Computed properties of MgCdSn8Te10 (P4/m)

MgCdSn8Te10 was derived from CdSn4Te5 (I4) by replacing 50% of the Cd by Mg in an ordered pattern.

Structure relaxed by r2SCAN in the program VASP. Relaxed separately: PBEsol (VASP) and the machine-learned potential PET-MAD-S 1.6.

Computing times, on virtual CPUs of a shared Intel Xeon server
Method | k-points | One run
r2SCAN (VASP) | 5×3×3 | not given
r2SCAN (GPAW) | 5×3×3 | 28 min on 8 CPUs
PBEsol (VASP) | 5×3×3 | not given
revTPSS (VASP) | 5×3×3 | not given
HSE06 (VASP) | 6×4×4 | not given
sX-LDA (VASP) | 3×2×2 | not given
PET-MAD-S 1.6 | n/a | under 1 s on 1 CPU
One run is the wall time to compute the 20-atom cell from scratch, at fixed geometry with those k-points, plus any analysis of its bands, orbitals and charges, which differs between methods. HSE06 (VASP) takes its exact exchange from every second k-point along each axis.

The density of states is a broadened average over interpolated bands, and can be 20% or more from the value at the Fermi level itself.

The crystal is tetragonal (P4/m). Its primitive cell in POSCAR format:
MgCdSn8Te10
1.0
0 0 -6.3241
0 9.9601 0
9.9601 0 0
Mg Cd Sn Te
1 1 8 10
Direct
0.0226 0 0
0.5226 0.5 0.5
0.5226 0.0997 0.298
0.0226 0.6023 0.7978
0.0226 0.2022 0.6023
0.5226 0.702 0.0997
0.0226 0.3977 0.2022
0.5226 0.9003 0.702
0.5226 0.298 0.9003
0.0226 0.7978 0.3977
0.5226 0 0
0.0226 0.5 0.5
0.0226 0.0954 0.2866
0.5226 0.5964 0.793
0.0226 0.7134 0.0954
0.5226 0.207 0.5964
0.5226 0.4036 0.207
0.0226 0.9046 0.7134
0.5226 0.793 0.4036
0.0226 0.2866 0.9046

Method | Formation energy (eV/atom) | Volume per atom (Å³) | Bulk modulus (GPa) | Density of states within 0.4 eV of E_F (states/eV per atom)
r2SCAN | −0.341 | 31.37 | n/a | 0.10
PBEsol | −0.334 | 30.21 | n/a | 0.15
PET-MAD-S 1.6 | −0.362 | 31.50 | 39 | n/a

It has no band gap in r2SCAN, and the states at the Fermi level are mainly Te p and Sn s. With 6×4×4 k-points in place of 5×3×3, r2SCAN gives a density of states within 0.4 eV of E_F of 0.14 states/eV per atom.

At 0 K, PET-MAD-S 1.6 finds a vibration that is very soft or unstable.